Crystal record: InBr2I (P63/mmc)

InBr2I was built from TlBr2I (P63/mmc) by replacing Tl by In.

VASP relaxed the cell in HSE06, with PBE PAW potentials (Br, In_d, I_GW), a 450 eV cutoff, Gaussian smearing of 0.02 eV, 25% exact exchange screened at 0.2 1/Å, and energies, forces and stresses corrected to twice the k-points along each axis by r2SCAN's change. A copy was also relaxed with r2SCAN (VASP).

Computing times, on virtual CPUs of a shared Intel Xeon server
Method | k-points | One run
HSE06 (VASP) | 3×3×1 | not given
r2SCAN (VASP) | 6×6×2 | not given
rSCAN (GPAW) | 6×6×2 | 6.1 min on 2 CPUs
MVS (VASP) | 6×6×2 | not given
One run is the wall time to compute the 8-atom cell from scratch, at fixed geometry with those k-points, plus any analysis of its bands, orbitals and charges, which differs between methods. Semilocal runs correct the energies, forces and stresses of HSE06 (VASP) for a coarse k-mesh, and a single run's time leaves them out.

A machine-learned potential finds that this structure, once disturbed, distorts and gains at least 6 meV per atom. Spin-orbit coupling is left out of the properties listed below, though the crystal holds I. The formation energy's elemental references include the Br2 molecule and the I2 molecule. The HSE06 k-mesh is coarse, which can put its gap about 0.1 eV off.

data_InBr2I
_symmetry_space_group_name_H-M 'P63/mmc'
_symmetry_Int_Tables_number 194
_cell_length_a 5.28
_cell_length_b 5.28
_cell_length_c 16.633
_cell_angle_alpha 90
_cell_angle_beta 90
_cell_angle_gamma 120
loop_
_atom_site_label
_atom_site_fract_x
_atom_site_fract_y
_atom_site_fract_z
Br1 0.3333 0.6667 0.0878
I1 0.3333 0.6667 0.25
In1 0 0 0

Property | Method and value
Band gap (eV) | HSE06 gives 2.27, r2SCAN gives 1.25
Formation energy (eV/atom) | HSE06 gives −0.462, r2SCAN gives −0.519
Volume per atom (Å³) | HSE06 gives 50.20, r2SCAN gives 47.37
Harmonic-mean electron mass (m_e) | r2SCAN gives 0.643

In HSE06 the gap is indirect; the valence edge is mainly Br p and In s. In VASP, PBEsol gives a band gap of 0.91 eV (while in GPAW it gives 0.79 eV). MVS in the program VASP disagrees on the harmonic-mean electron mass, giving 0.900 m_e. Local-orbital optB88-vdW in the program SIESTA has no result, as it relaxes the parent to another structure. The hybrid M05 in the program VASP has no result, as it failed a test of convergence.

At 0 K, HSE06 finds almost no stiffness against one strain.